Relaxed structures: Sr2Mg2ZnCu3Si4

In Sr2Mg2ZnCu3Si4, every Cu atom was replaced by Ga, In or Hg. Each began in the structure of Sr2Mg2ZnCu3Si4, and the atoms and the lattice relaxed within its symmetry.

Sr2Mg2ZnCu3Si4 (Cm), relaxed in r2SCAN (our DFT code):
{"group": "Cm", "cell": {"a": 16.499, "b": 4.169, "c": 7.221, "beta": 115.88}, "sites": [["Cu", "2a", 0.1645, 0, 0.4976], ["Cu", "2a", 0.1673, 0.5, 0.0002], ["Cu", "2a", 0.3297, 0, 0.9981], ["Mg", "2a", 0.2458, 0.5, 0.7441], ["Mg", "2a", 0.2465, 0, 0.248], ["Si", "2a", 0.1448, 0.5, 0.3111], ["Si", "2a", 0.1458, 0, 0.8118], ["Si", "2a", 0.3516, 0.5, 0.1779], ["Si", "2a", 0.3562, 0, 0.6982], ["Sr", "2a", 0.0009, 0.5, 0.4972], ["Sr", "2a", 0.0018, 0, 0.0052], ["Zn", "2a", 0.345, 0.5, 0.5105]]}

Sr2Mg2ZnCu3Si4 (Cm), relaxed in vdW-DF3-opt1 (Quantum ESPRESSO):
{"group": "Cm", "cell": {"a": 16.31, "b": 4.152, "c": 7.194, "beta": 116.08}, "sites": [["Cu", "2a", 0.1629, 0, 0.4957], ["Cu", "2a", 0.1647, 0.5, 0.9977], ["Cu", "2a", 0.3319, 0, 0.0007], ["Mg", "2a", 0.2457, 0.5, 0.7442], ["Mg", "2a", 0.2467, 0, 0.2481], ["Si", "2a", 0.1429, 0.5, 0.309], ["Si", "2a", 0.1431, 0, 0.8094], ["Si", "2a", 0.3537, 0.5, 0.1795], ["Si", "2a", 0.3577, 0, 0.7004], ["Sr", "2a", 0.0007, 0.5, 0.4967], ["Sr", "2a", 0.0017, 0, 0.0052], ["Zn", "2a", 0.3482, 0.5, 0.5135]]}

Sr2Mg2ZnCu3Si4 (Cm), relaxed in HSE06 (our DFT code):
{"group": "Cm", "cell": {"a": 16.473, "b": 4.206, "c": 7.286, "beta": 116.14}, "sites": [["Cu", "2a", 0.1653, 0, 0.4982], ["Cu", "2a", 0.166, 0.5, 0.9984], ["Cu", "2a", 0.3305, 0, 0.9991], ["Mg", "2a", 0.2456, 0.5, 0.7457], ["Mg", "2a", 0.2458, 0, 0.2453], ["Si", "2a", 0.1445, 0, 0.81], ["Si", "2a", 0.1451, 0.5, 0.3115], ["Si", "2a", 0.3527, 0.5, 0.1797], ["Si", "2a", 0.3573, 0, 0.6994], ["Sr", "2a", 0.0008, 0.5, 0.4966], ["Sr", "2a", 0.002, 0, 0.0058], ["Zn", "2a", 0.3444, 0.5, 0.5102]]}

Sr2Mg2ZnCu3Si4 (Cm), relaxed in WC (SIESTA):
{"group": "Cm", "cell": {"a": 16.246, "b": 4.176, "c": 7.233, "beta": 116.4}, "sites": [["Cu", "2a", 0.1651, 0, 0.4986], ["Cu", "2a", 0.166, 0.5, 0.9988], ["Cu", "2a", 0.3304, 0, 0.9987], ["Mg", "2a", 0.2463, 0.5, 0.7456], ["Mg", "2a", 0.2471, 0, 0.2476], ["Si", "2a", 0.1431, 0, 0.8095], ["Si", "2a", 0.1438, 0.5, 0.3102], ["Si", "2a", 0.3542, 0.5, 0.1802], ["Si", "2a", 0.3578, 0, 0.6998], ["Sr", "2a", 0.0006, 0.5, 0.4967], ["Sr", "2a", 0.0018, 0, 0.0054], ["Zn", "2a", 0.3438, 0.5, 0.5089]]}

Sr2Mg2ZnGa3Si4 (Cm), relaxed in PBEsol (our DFT code):
{"group": "Cm", "cell": {"a": 15.81, "b": 4.506, "c": 7.591, "beta": 118.33}, "sites": [["Ga", "2a", 0.1617, 0, 0.829], ["Ga", "2a", 0.166, 0.5, 0.3314], ["Ga", "2a", 0.3353, 0, 0.669], ["Mg", "2a", 0.2515, 0.5, 0.7581], ["Mg", "2a", 0.2518, 0, 0.2466], ["Si", "2a", 0.1414, 0.5, 0.9738], ["Si", "2a", 0.1451, 0, 0.4765], ["Si", "2a", 0.3542, 0, 0.0242], ["Si", "2a", 0.355, 0.5, 0.5203], ["Sr", "2a", 0.0005, 0.5, 0.4996], ["Sr", "2a", 0.4997, 0.5, 0.0001], ["Zn", "2a", 0.3377, 0.5, 0.1714]]}

Sr2Mg2ZnGa3Si4 (Cm), relaxed in HSE06 (our DFT code):
{"group": "Cm", "cell": {"a": 16.092, "b": 4.559, "c": 7.629, "beta": 117.84}, "sites": [["Ga", "2a", 0.1659, 0, 0.8328], ["Ga", "2a", 0.1706, 0.5, 0.3347], ["Ga", "2a", 0.3304, 0, 0.6645], ["Mg", "2a", 0.2513, 0.5, 0.759], ["Mg", "2a", 0.2517, 0, 0.2455], ["Si", "2a", 0.1406, 0.5, 0.9727], ["Si", "2a", 0.1445, 0, 0.4756], ["Si", "2a", 0.3543, 0, 0.023], ["Si", "2a", 0.3553, 0.5, 0.5228], ["Sr", "2a", 0.0005, 0.5, 0.4998], ["Sr", "2a", 0.4998, 0.5, 0.9997], ["Zn", "2a", 0.3352, 0.5, 0.1699]]}

Sr2Mg2ZnIn3Si4 (Cm), relaxed in PBEsol (our DFT code):
{"group": "Cm", "cell": {"a": 15.991, "b": 4.684, "c": 8.122, "beta": 120.48}, "sites": [["In", "2a", 0.1467, 0, 0.4795], ["In", "2a", 0.1599, 0.5, 0.9924], ["In", "2a", 0.3464, 0, 0.0131], ["Mg", "2a", 0.2531, 0.5, 0.7348], ["Mg", "2a", 0.2551, 0, 0.267], ["Si", "2a", 0.1435, 0, 0.8106], ["Si", "2a", 0.1437, 0.5, 0.3092], ["Si", "2a", 0.3545, 0, 0.6759], ["Si", "2a", 0.3615, 0.5, 0.2142], ["Sr", "2a", 0.4989, 0, 0.508], ["Sr", "2a", 0.4993, 0.5, 0.9909], ["Zn", "2a", 0.3374, 0.5, 0.5045]]}

Sr2Mg2ZnIn3Si4 (Cm), relaxed in HSE06 (our DFT code):
{"group": "Cm", "cell": {"a": 16.379, "b": 4.791, "c": 7.964, "beta": 118.54}, "sites": [["In", "2a", 0.1635, 0.5, 0.33], ["In", "2a", 0.3307, 0, 0.6644], ["In", "2a", 0.3435, 0.5, 0.1791], ["Mg", "2a", 0.2448, 0.5, 0.7576], ["Mg", "2a", 0.2453, 0, 0.2229], ["Si", "2a", 0.1359, 0, 0.4799], ["Si", "2a", 0.1432, 0.5, 0.9651], ["Si", "2a", 0.3611, 0.5, 0.5355], ["Si", "2a", 0.3624, 0, 0.0326], ["Sr", "2a", 0.0006, 0.5, 0.5078], ["Sr", "2a", 0.0011, 0, 0.9961], ["Zn", "2a", 0.1679, 0, 0.8289]]}

Sr2Mg2ZnHg3Si4 (Cm), relaxed in PBEsol (our DFT code):
{"group": "Cm", "cell": {"a": 17.119, "b": 4.363, "c": 7.617, "beta": 116.19}, "sites": [["Hg", "2a", 0.1578, 0, 0.49], ["Hg", "2a", 0.1636, 0.5, 0.9965], ["Hg", "2a", 0.364, 0, 0.0297], ["Mg", "2a", 0.2484, 0.5, 0.7427], ["Mg", "2a", 0.2498, 0, 0.2553], ["Si", "2a", 0.1172, 0.5, 0.2816], ["Si", "2a", 0.1198, 0, 0.7857], ["Si", "2a", 0.3554, 0.5, 0.2057], ["Si", "2a", 0.3565, 0, 0.6783], ["Sr", "2a", 0.0006, 0.5, 0.5023], ["Sr", "2a", 0.0012, 0, 0.9971], ["Zn", "2a", 0.3657, 0.5, 0.535]]}

Sr2Mg2ZnHg3Si4 (Cm), relaxed in vdW-DF3-opt1 (Quantum ESPRESSO):
{"group": "Cm", "cell": {"a": 17.14, "b": 4.38, "c": 7.662, "beta": 116.18}, "sites": [["Hg", "2a", 0.1585, 0, 0.4899], ["Hg", "2a", 0.1644, 0.5, 0.9972], ["Hg", "2a", 0.3646, 0, 0.0302], ["Mg", "2a", 0.2475, 0.5, 0.7414], ["Mg", "2a", 0.2495, 0, 0.2549], ["Si", "2a", 0.1154, 0.5, 0.2791], ["Si", "2a", 0.1184, 0, 0.7839], ["Si", "2a", 0.3562, 0.5, 0.209], ["Si", "2a", 0.3566, 0, 0.6778], ["Sr", "2a", 0.0005, 0.5, 0.5018], ["Sr", "2a", 0.0007, 0, 0.9969], ["Zn", "2a", 0.3677, 0.5, 0.538]]}

Sr2Mg2ZnHg3Si4 (Cm), relaxed in HSE06 (our DFT code):
{"group": "Cm", "cell": {"a": 17.597, "b": 4.382, "c": 7.628, "beta": 115.5}, "sites": [["Hg", "2a", 0.1563, 0, 0.489], ["Hg", "2a", 0.1638, 0.5, 0.9967], ["Hg", "2a", 0.3571, 0, 0.0233], ["Mg", "2a", 0.2464, 0.5, 0.7392], ["Mg", "2a", 0.2496, 0, 0.2565], ["Si", "2a", 0.121, 0.5, 0.2848], ["Si", "2a", 0.1229, 0, 0.7897], ["Si", "2a", 0.3594, 0, 0.6821], ["Si", "2a", 0.3603, 0.5, 0.2081], ["Sr", "2a", 0.0017, 0, 0.9992], ["Sr", "2a", 0.0019, 0.5, 0.5034], ["Zn", "2a", 0.3595, 0.5, 0.5281]]}

Sr2Mg2ZnHg3Si4 (Cm), relaxed in WC (SIESTA):
{"group": "Cm", "cell": {"a": 17.071, "b": 4.389, "c": 7.631, "beta": 116.47}, "sites": [["Hg", "2a", 0.1572, 0, 0.4897], ["Hg", "2a", 0.1634, 0.5, 0.9967], ["Hg", "2a", 0.3613, 0, 0.027], ["Mg", "2a", 0.2492, 0.5, 0.7429], ["Mg", "2a", 0.2503, 0, 0.2564], ["Si", "2a", 0.1184, 0.5, 0.2831], ["Si", "2a", 0.1211, 0, 0.7876], ["Si", "2a", 0.3582, 0.5, 0.206], ["Si", "2a", 0.3582, 0, 0.6805], ["Sr", "2a", 0.0004, 0.5, 0.5033], ["Sr", "2a", 0.0005, 0, 0.9963], ["Zn", "2a", 0.3617, 0.5, 0.5305]]}

Sr2Mg2ZnHg3Si4 (Cm), held on the lattice of Sr2Mg2ZnCu3Si4, relaxed in r2SCAN (our DFT code):
{"group": "Cm", "cell": {"a": 16.497, "b": 4.169, "c": 7.222, "beta": 115.88}, "sites": [["Hg", "2a", 0.1582, 0, 0.4911], ["Hg", "2a", 0.1638, 0.5, 0.9965], ["Hg", "2a", 0.3627, 0, 0.0274], ["Mg", "2a", 0.2495, 0, 0.2553], ["Mg", "2a", 0.2496, 0.5, 0.7421], ["Si", "2a", 0.1161, 0.5, 0.2811], ["Si", "2a", 0.1177, 0, 0.7851], ["Si", "2a", 0.3556, 0.5, 0.2048], ["Si", "2a", 0.3566, 0, 0.6767], ["Sr", "2a", 0.0005, 0, 0.9986], ["Sr", "2a", 0.0007, 0.5, 0.5024], ["Zn", "2a", 0.3689, 0.5, 0.5389]]}

Sr2Mg2ZnHg3Si4 (Cm), held on the lattice of Sr2Mg2ZnCu3Si4, relaxed in PBEsol (our DFT code):
{"group": "Cm", "cell": {"a": 16.27, "b": 4.152, "c": 7.192, "beta": 116.15}, "sites": [["Hg", "2a", 0.1577, 0, 0.4907], ["Hg", "2a", 0.163, 0.5, 0.9953], ["Hg", "2a", 0.364, 0, 0.0286], ["Mg", "2a", 0.2502, 0, 0.256], ["Mg", "2a", 0.2506, 0.5, 0.7427], ["Si", "2a", 0.114, 0.5, 0.2789], ["Si", "2a", 0.115, 0, 0.7824], ["Si", "2a", 0.3557, 0.5, 0.2051], ["Si", "2a", 0.357, 0, 0.6771], ["Sr", "2a", 0.0003, 0.5, 0.5017], ["Sr", "2a", 0.0003, 0, 0.9987], ["Zn", "2a", 0.3723, 0.5, 0.5427]]}

Sr2Mg2ZnHg3Si4 (Cm), held on the lattice of Sr2Mg2ZnCu3Si4, relaxed in HSE06 (our DFT code):
{"group": "Cm", "cell": {"a": 16.474, "b": 4.205, "c": 7.286, "beta": 116.15}, "sites": [["Hg", "2a", 0.1584, 0, 0.4915], ["Hg", "2a", 0.1633, 0.5, 0.9962], ["Hg", "2a", 0.3628, 0, 0.0277], ["Mg", "2a", 0.2488, 0.5, 0.7423], ["Mg", "2a", 0.2492, 0, 0.2545], ["Si", "2a", 0.1153, 0.5, 0.2804], ["Si", "2a", 0.1162, 0, 0.7837], ["Si", "2a", 0.3562, 0.5, 0.2035], ["Si", "2a", 0.3565, 0, 0.6777], ["Sr", "2a", 0.0016, 0, 0.0003], ["Sr", "2a", 0.0016, 0.5, 0.5028], ["Zn", "2a", 0.3701, 0.5, 0.5394]]}
